Relaxed structures: Mn8BeSn15

A second Be atom was put on Sn sites at different distances from the first, in Be-doped MnSn2. All runs used one cell of 24 atoms, in which the atoms and the lattice relaxed.

Mn8BeSn15 (Imm2), spin-polarized, relaxed in PBEsol:
{"group": "Imm2", "cell": {"a": 9.124, "b": 10.593, "c": 9.146}, "sites": [["Be", "2a", 0, 0, 0.7742], ["Mn", "8e", 0.2486, 0.1225, 0.7509], ["Mn", "8e", 0.25, 0.3742, 0.753], ["Sn", "2a", 0, 0, 0.1706], ["Sn", "2b", 0, 0.5, 0.1631], ["Sn", "2b", 0, 0.5, 0.8331], ["Sn", "4c", 0.1664, 0, 0.5019], ["Sn", "4c", 0.1727, 0.5, 0.4994], ["Sn", "4d", 0, 0.2413, 0.6741], ["Sn", "4d", 0, 0.2528, 0.3425], ["Sn", "8e", 0.1615, 0.2464, 0.0019]]}

Mn4BeSn7 (Cm), close pair, spin-polarized, relaxed in PBEsol:
{"group": "Cm", "cell": {"a": 13.896, "b": 9.041, "c": 9.131, "beta": 130.65}, "sites": [["Be", "2a", 0.2659, 0.5, 0.5036], ["Be", "2a", 0.4841, 0.5, 0.7463], ["Mn", "4b", 0.1217, 0.2491, 0.8695], ["Mn", "4b", 0.1283, 0.2509, 0.3806], ["Mn", "4b", 0.375, 0.2571, 0.625], ["Mn", "4b", 0.375, 0.2503, 0.125], ["Sn", "2a", 0.0045, 0, 0.1721], ["Sn", "2a", 0.0096, 0.5, 0.331], ["Sn", "2a", 0.2404, 0, 0.919], ["Sn", "2a", 0.2455, 0.5, 0.0779], ["Sn", "2a", 0.2543, 0, 0.598], ["Sn", "2a", 0.4957, 0, 0.652], ["Sn", "4b", 0.0013, 0.3296, 0.9981], ["Sn", "4b", 0.2487, 0.1704, 0.2519], ["Sn", "4b", 0.2536, 0.3371, 0.7526], ["Sn", "4b", 0.4964, 0.337, 0.4974]]}

Mn4BeSn7 (Cm), close pair, spin-polarized, relaxed in r2SCAN (doubtful):
{"group": "Cm", "cell": {"a": 14.549, "b": 9.314, "c": 9.562, "beta": 130.79}, "sites": [["Be", "2a", 0.2611, 0.5, 0.5354], ["Be", "2a", 0.4887, 0.5, 0.7138], ["Mn", "4b", 0.1215, 0.2421, 0.8695], ["Mn", "4b", 0.1285, 0.2579, 0.3805], ["Mn", "4b", 0.375, 0.2707, 0.625], ["Mn", "4b", 0.375, 0.2491, 0.125], ["Sn", "2a", 0.0045, 0.5, 0.3355], ["Sn", "2a", 0.0093, 0, 0.1828], ["Sn", "2a", 0.2407, 0.5, 0.0674], ["Sn", "2a", 0.2455, 0, 0.9146], ["Sn", "2a", 0.258, 0, 0.6004], ["Sn", "2a", 0.4921, 0, 0.6497], ["Sn", "4b", 0.002, 0.3266, 0.9977], ["Sn", "4b", 0.248, 0.1734, 0.2524], ["Sn", "4b", 0.2534, 0.3348, 0.7568], ["Sn", "4b", 0.4967, 0.3347, 0.4933]]}

Mn4BeSn7 (Immm), middle pair, spin-polarized, relaxed in PBEsol:
{"group": "Immm", "cell": {"a": 9.033, "b": 9.097, "c": 10.625}, "sites": [["Be", "4g", 0, 0.2616, 0], ["Mn", "16o", 0.2455, 0.2496, 0.1233], ["Sn", "4e", 0.1677, 0, 0], ["Sn", "4f", 0.2103, 0, 0.5], ["Sn", "4h", 0, 0.3209, 0.5], ["Sn", "8l", 0, 0.1647, 0.246], ["Sn", "8m", 0.159, 0.5, 0.2524]]}

Mn4BeSn7 (Imm2), far pair, spin-polarized, relaxed in PBEsol:
{"group": "Imm2", "cell": {"a": 9.032, "b": 10.579, "c": 9.128}, "sites": [["Be", "2a", 0, 0, 0.7706], ["Be", "2b", 0, 0.5, 0.2294], ["Mn", "8e", 0.25, 0.1206, 0.75], ["Mn", "8e", 0.25, 0.127, 0.25], ["Sn", "2a", 0, 0, 0.1834], ["Sn", "2b", 0, 0.5, 0.8166], ["Sn", "4c", 0.1809, 0, 0.5034], ["Sn", "4c", 0.181, 0.5, 0.4966], ["Sn", "4d", 0, 0.2378, 0.665], ["Sn", "4d", 0, 0.2622, 0.335], ["Sn", "8e", 0.1583, 0.25, 0]]}

Mn4BeSn7 (Imm2), far pair, spin-polarized, relaxed in r2SCAN (doubtful):
{"group": "Imm2", "cell": {"a": 9.267, "b": 11.399, "c": 9.574}, "sites": [["Be", "2a", 0, 0, 0.7077], ["Be", "2b", 0, 0.5, 0.2923], ["Mn", "8e", 0.25, 0.1352, 0.25], ["Mn", "8e", 0.25, 0.1207, 0.75], ["Sn", "2a", 0, 0, 0.2402], ["Sn", "2b", 0, 0.5, 0.76], ["Sn", "4c", 0.2232, 0.5, 0.4964], ["Sn", "4c", 0.2233, 0, 0.5036], ["Sn", "4d", 0, 0.2311, 0.6546], ["Sn", "4d", 0, 0.2689, 0.3454], ["Sn", "8e", 0.1564, 0.25, 0]]}
